Relaxed structures: AlB3N2P2

In a sheet of AlB3N2P2, every Al atom was replaced by Ga or In. Each began in the structure of AlB3N2P2, and the atoms and the in-plane lattice relaxed within its symmetry.

A sheet of AlB3N2P2, relaxed in HSE06 (VASP):
8
Lattice="5.2214 0 0 0 3.0448 0 0 0 16.3577" pbc="T T F"
N 1.525 0 6.479
B 0.182 0 6.813
Al 2.199 1.522 7.154
P 4.473 1.522 7.388
B 4.773 1.522 9.456
P 1.614 1.522 9.606
N 4.12 0 9.824
B 2.7 0 9.857

A sheet of AlB3N2P2, relaxed in r2SCAN (VASP):
8
Lattice="5.2358 0 0 0 3.0543 0 0 0 16.3577" pbc="T T F"
N 1.531 0 6.489
B 0.179 0 6.807
Al 2.204 1.527 7.158
P 4.48 1.527 7.368
B 4.791 1.527 9.454
P 1.622 1.527 9.614
N 4.132 0 9.826
B 2.706 0 9.859

A sheet of AlB3N2P2, relaxed in N12-SX (VASP):
8
Lattice="5.205 0 0 0 3.0367 0 0 0 16.3577" pbc="T T F"
N 1.527 0 6.489
B 0.188 0 6.82
Al 2.185 1.518 7.169
P 4.46 1.518 7.39
B 4.753 1.518 9.45
P 1.604 1.518 9.606
B 2.693 0 9.841
N 4.107 0 9.813

A sheet of GaB3N2P2, relaxed in HSE06 (VASP):
8
Lattice="5.246 0 0 0 3.0551 0 0 0 16.4206" pbc="T T F"
N 1.494 0 6.515
B 0.158 0 6.845
Ga 2.279 1.528 7.2
P 4.508 1.528 7.442
B 4.792 1.528 9.499
P 1.619 1.528 9.653
B 2.708 0 9.899
N 4.13 0 9.865

A sheet of GaB3N2P2, relaxed in PBEsol (VASP):
8
Lattice="5.2497 0 0 0 3.0535 0 0 0 16.4206" pbc="T T F"
N 1.501 0 6.519
B 0.154 0 6.842
Ga 2.287 1.527 7.212
P 4.511 1.527 7.443
B 4.796 1.527 9.502
P 1.613 1.527 9.649
B 2.705 0 9.889
N 4.135 0 9.86

A sheet of GaB3N2P2, relaxed in r2SCAN (VASP):
8
Lattice="5.2603 0 0 0 3.0644 0 0 0 16.4206" pbc="T T F"
N 1.499 0 6.521
B 0.155 0 6.838
Ga 2.288 1.532 7.213
P 4.516 1.532 7.424
B 4.81 1.532 9.494
P 1.626 1.532 9.661
B 2.713 0 9.901
N 4.14 0 9.866

A sheet of GaB3N2P2, relaxed in N12-SX (VASP):
8
Lattice="5.233 0 0 0 3.0481 0 0 0 16.4206" pbc="T T F"
N 1.493 0 6.533
B 0.16 0 6.851
Ga 2.278 1.524 7.211
P 4.497 1.524 7.443
B 4.775 1.524 9.494
P 1.611 1.524 9.647
B 2.701 0 9.884
N 4.118 0 9.854

A sheet of InB3N2P2, relaxed in HSE06 (VASP):
8
Lattice="5.3443 0 0 0 3.1125 0 0 0 16.4891" pbc="T T F"
N 1.386 0 6.235
B 0.177 0 6.88
In 2.373 1.556 7.121
P 4.704 1.556 7.597
B 4.866 1.556 9.62
P 1.652 1.556 9.789
B 2.754 0 10.001
N 4.182 0 9.973

A sheet of InB3N2P2, relaxed in PBEsol (VASP):
8
Lattice="5.3435 0 0 0 3.1085 0 0 0 16.4891" pbc="T T F"
N 1.392 0 6.225
B 0.175 0 6.878
In 2.379 1.554 7.127
P 4.708 1.554 7.603
B 4.865 1.554 9.628
P 1.643 1.554 9.787
B 2.745 0 9.995
N 4.183 0 9.973

A sheet of InB3N2P2, relaxed in r2SCAN (VASP):
8
Lattice="5.3677 0 0 0 3.1223 0 0 0 16.4891" pbc="T T F"
N 1.395 0 6.237
B 0.176 0 6.87
In 2.385 1.561 7.131
P 4.724 1.561 7.581
B 4.89 1.561 9.614
P 1.661 1.561 9.805
B 2.763 0 10.005
N 4.197 0 9.973

A sheet of InB3N2P2, relaxed in N12-SX (VASP):
8
Lattice="5.3379 0 0 0 3.1053 0 0 0 16.4891" pbc="T T F"
N 1.387 0 6.246
B 0.18 0 6.882
In 2.371 1.553 7.142
P 4.701 1.553 7.596
B 4.855 1.553 9.613
P 1.645 1.553 9.788
B 2.752 0 9.988
N 4.176 0 9.961
